NiIn4 (I41/a)

This crystal was built from AuSn4 (Aea2) by relaxing it anew from a structure of space group I41/a, then replacing Sn by In, then replacing Au by Ni.

Method
Structure relaxed by PBEsol in the program GPAW. Relaxed separately: the machine-learned potential PET-OMat-S.

Computing times, on virtual CPUs of a shared Intel Xeon server
Method | k-points | One run
PBEsol (GPAW) | 7×7×7 | 4 min on 8 CPUs
PET-OMat-S | n/a | under 1 s on 1 CPU
PBEsol+DMFT (w2dynamics) | 6×6×6 | not given
One run is the wall time to compute the 10-atom cell from scratch, at fixed geometry with those k-points, plus any analysis of its bands, orbitals and charges, which differs between methods. DMFT's k-points and times are for primitive cells, which can have fewer atoms, and one run covers its bands and all the iterations of its loop.

The properties listed below are for a state with no moment on Ni. The density of states is a broadened average over interpolated bands, and can be 20% or more from the value at the Fermi level itself. A review of the runs doubts the volume per atom from PBEsol (GPAW), as this method may have relaxed the cell to another structure than the given one.

Structure
The crystal is tetragonal, I41/a (No. 88, origin choice 1), with a = 6.018 Å, c = 12.099 Å. Its sites are In 16f (0.257, 0.276, 0.1114); Ni 4a (0, 0, 0).

Stability
At 0 K, PET-OMat-S finds no imaginary vibration in a supercell of 80 atoms.

Properties
Property | PBEsol | PET-OMat-S
Formation energy (eV/atom) | −0.077 | −0.053
Volume per atom (Å³) | 21.91 | 23.30
Bulk modulus (GPa) | n/a | 49
Density of states at E_F (states/eV per atom) | 0.44 | n/a

It has no band gap in PBEsol, and the states at the Fermi level are mainly Ni d and In p. Dynamical mean-field theory (PBEsol+DMFT in w2dynamics; U = 8.5 eV and J = 0.93 eV on Ni d) describes the paramagnet at 600 K. Such results depend on U and J. The paramagnet is a Fermi liquid. It has a mass enhancement of 1.1 and no large unscreened d moment.